Relaxed structures: Ti5Co3Al2

Films of Ti5Co3Al2 with (110) faces were cut to different thicknesses. Each has the bulk's composition, and bare surfaces. Indices refer to the conventional cell of the ordered crystal (P4/mmm). The in-plane lattice was held at the bulk's, and all atoms relaxed.

Ti5Co3Al2 (P4/mmm), spin-polarized, relaxed in PBEsol:
{"group": "P4/mmm", "cell": {"a": 2.857, "c": 17.139}, "sites": [["Al", "2h", 0.5, 0.5, 0.1159], ["Co", "1d", 0.5, 0.5, 0.5], ["Co", "2h", 0.5, 0.5, 0.3275], ["Ti", "1a", 0, 0, 0], ["Ti", "2g", 0, 0, 0.2325], ["Ti", "2g", 0, 0, 0.4115]]}

The (110) surface of Ti5Co3Al2 (P4/mmm), 4.0 Å film, spin-polarized, relaxed in PBEsol:
20
Lattice="17.1388 0 0 0 4.0407 0 0 0 15.0204" pbc="T T F"
Ti 7.116 2.02 6.406
Ti 10.023 2.02 6.406
Ti 4.193 2.02 6.483
Ti 12.946 2.02 6.483
Al 2.09 0 6.607
Al 15.049 0 6.607
Ti 0 2.02 6.616
Co 5.633 0 6.719
Co 8.569 0 6.709
Co 11.506 0 6.719
Co 5.633 2.02 8.301
Co 8.569 2.02 8.311
Co 11.506 2.02 8.301
Ti 0 0 8.404
Al 2.09 2.02 8.414
Al 15.049 2.02 8.414
Ti 4.193 0 8.537
Ti 12.946 0 8.537
Ti 7.116 0 8.615
Ti 10.023 0 8.615

The (110) surface of Ti5Co3Al2 (P4/mmm), 4.0 Å film, spin-polarized, relaxed in r2SCAN (doubtful):
20
Lattice="16.361 0 0 0 4.2077 0 0 0 15.0204" pbc="T T F"
Ti 3.861 2.104 6.375
Ti 6.726 2.104 6.414
Ti 9.635 2.104 6.414
Ti 12.5 2.104 6.375
Al 1.99 0 6.535
Al 14.371 0 6.535
Ti 0 2.104 6.587
Co 5.175 0 6.686
Co 8.18 0 6.693
Co 11.186 0 6.686
Co 5.175 2.104 8.335
Co 8.18 2.104 8.327
Co 11.186 2.104 8.335
Ti 0 0 8.434
Al 1.99 2.104 8.486
Al 14.371 2.104 8.486
Ti 3.861 0 8.646
Ti 6.726 0 8.607
Ti 9.635 0 8.607
Ti 12.5 0 8.646

The (110) surface of Ti5Co3Al2 (P4/mmm), 6.1 Å film, spin-polarized, relaxed in PBEsol:
30
Lattice="17.1388 0 0 0 4.0407 0 0 0 17.0407" pbc="T T F"
Ti 7.107 2.02 6.319
Ti 10.032 2.02 6.319
Al 2.038 0 6.591
Co 8.569 0 6.619
Al 15.101 0 6.591
Ti 0 2.02 6.616
Ti 4.208 2.02 6.624
Ti 12.931 2.02 6.624
Co 5.654 0 6.683
Co 11.485 0 6.683
Ti 0 0 8.52
Ti 4.05 0 8.52
Ti 7.124 0 8.52
Ti 10.015 0 8.52
Ti 13.089 0 8.52
Al 2.044 2.02 8.52
Co 5.774 2.02 8.52
Co 8.569 2.02 8.52
Co 11.365 2.02 8.52
Al 15.094 2.02 8.52
Co 5.654 0 10.358
Co 8.569 0 10.422
Co 11.485 0 10.358
Ti 0 2.02 10.424
Ti 4.208 2.02 10.417
Ti 12.931 2.02 10.417
Al 2.038 0 10.45
Al 15.101 0 10.45
Ti 7.107 2.02 10.722
Ti 10.032 2.02 10.722

The (110) surface of Ti5Co3Al2 (P4/mmm), 6.1 Å film, spin-polarized, relaxed in r2SCAN (doubtful):
30
Lattice="16.361 0 0 0 4.2077 0 0 0 17.0407" pbc="T T F"
Ti 6.723 2.104 6.341
Ti 9.638 2.104 6.341
Al 1.904 0 6.424
Al 14.457 0 6.424
Ti 3.808 2.104 6.359
Ti 12.553 2.104 6.359
Ti 0 2.104 6.531
Co 5.172 0 6.601
Co 8.18 0 6.618
Co 11.189 0 6.601
Ti 0 0 8.52
Ti 3.746 0 8.52
Ti 6.697 0 8.52
Ti 9.664 0 8.52
Ti 12.615 0 8.52
Al 1.94 2.104 8.52
Co 5.191 2.104 8.52
Co 8.18 2.104 8.52
Co 11.17 2.104 8.52
Al 14.421 2.104 8.52
Co 5.172 0 10.44
Co 8.18 0 10.423
Co 11.189 0 10.44
Ti 0 2.104 10.509
Al 1.904 0 10.617
Al 14.457 0 10.617
Ti 3.808 2.104 10.681
Ti 6.723 2.104 10.7
Ti 9.638 2.104 10.7
Ti 12.553 2.104 10.681

The (110) surface of Ti5Co3Al2 (P4/mmm), 8.1 Å film, spin-polarized, relaxed in PBEsol:
40
Lattice="17.1388 0 0 0 4.0407 0 0 0 19.0611" pbc="T T F"
Ti 7.086 2.02 6.307
Ti 10.053 2.02 6.307
Al 2.027 0 6.615
Co 8.569 0 6.607
Al 15.112 0 6.615
Ti 4.177 2.02 6.622
Ti 12.962 2.02 6.622
Co 5.621 0 6.693
Co 11.518 0 6.693
Ti 0 2.02 6.662
Ti 7.104 0 8.471
Ti 10.034 0 8.471
Al 2.034 2.02 8.512
Co 5.745 2.02 8.489
Co 8.569 2.02 8.457
Co 11.394 2.02 8.489
Al 15.105 2.02 8.512
Ti 0 0 8.556
Ti 4.046 0 8.577
Ti 13.092 0 8.577
Al 2.034 0 10.549
Al 15.105 0 10.549
Ti 0 2.02 10.505
Ti 4.046 2.02 10.484
Ti 13.092 2.02 10.484
Co 5.745 0 10.572
Co 8.569 0 10.604
Co 11.394 0 10.572
Ti 7.104 2.02 10.591
Ti 10.034 2.02 10.591
Ti 0 0 12.399
Ti 4.177 0 12.44
Ti 12.962 0 12.44
Al 2.027 2.02 12.446
Co 5.621 2.02 12.368
Co 11.518 2.02 12.368
Al 15.112 2.02 12.446
Co 8.569 2.02 12.455
Ti 7.086 0 12.754
Ti 10.053 0 12.754
